Computed properties of WMo2VC4 (Pmm2)

The starting structure is that of WMoC2 (Pmm2), with half of the W replaced by V in one ordered arrangement.

r2SCAN: meta-GGA DFT (our DFT code), gave the structure
PBEsol: plane-wave DFT (our DFT code), relaxed for itself

Computing times, on virtual CPUs of a shared AMD EPYC server
Method | k-points | One run
r2SCAN (our DFT code) | 13×7×8 | 1.7 min on 1 CPU
PBEsol (our DFT code) | 13×7×8 | 70 s on 1 CPU
r2SCAN-L (VASP) | 13×7×8 | not given
LAK (VASP) | 13×7×8 | not given
HSE06 (our DFT code) | 11×6×7 | 89 s on 4 CPUs
HSE12s (our DFT code) | 11×6×7 | 1.9 min on 4 CPUs
One run is the wall time to compute the 8-atom cell from scratch, at fixed geometry with those k-points, plus any analysis of its bands, orbitals and charges, which differs between methods.

The formation energy's elemental references include diamond-cubic C. The resistivity is only the part that phonons cause in a perfect, ordered crystal, by the Boltzmann equation with harmonic phonons and no thermal expansion. In tests, half of 74 compounds measured 1.1 to 2 times r2SCAN's value, or 1.2 to 2.1 times PBEsol's, in part from their defects. A quarter measured more, carbides often several times as much, and a few about a third less than was computed. Spin-orbit coupling is left out, and can matter with W: in tests with Ta, W, Re, Ir and Pt, leaving it out put the resistivity 4 to 36% low. The mean over directions is the inverse of the mean conductivity, and is near a polycrystal's value.

data_WMo2VC4
_symmetry_space_group_name_H-M 'Pmm2'
_symmetry_Int_Tables_number 25
_cell_length_a 2.891
_cell_length_b 5.568
_cell_length_c 5.015
_cell_angle_alpha 90
_cell_angle_beta 90
_cell_angle_gamma 90
loop_
_atom_site_label
_atom_site_fract_x
_atom_site_fract_y
_atom_site_fract_z
C1 0 0.2474 0.0045
C2 0.5 0.2482 0.4962
V1 0 0 0.333
Mo1 0.5 0 0.8328
Mo2 0.5 0.5 0.8327
W1 0 0.5 0.3334

Property | Method and value
Formation energy (eV/atom) | r2SCAN gives −0.211, PBEsol gives −0.216
Volume per atom (Å³) | r2SCAN gives 10.09, PBEsol gives 9.92
Resistivity from phonons at 300 K (mean over directions), in μΩ cm | r2SCAN gives 28.6, PBEsol gives 22.5
Bulk modulus (GPa) | PBEsol gives 361

It has no band gap in r2SCAN, and the states at the Fermi level are mainly Mo d and V d. It has none in HSE06 or HSE12s either.

At 0 K, r2SCAN finds no imaginary vibration in a supercell of 160 atoms.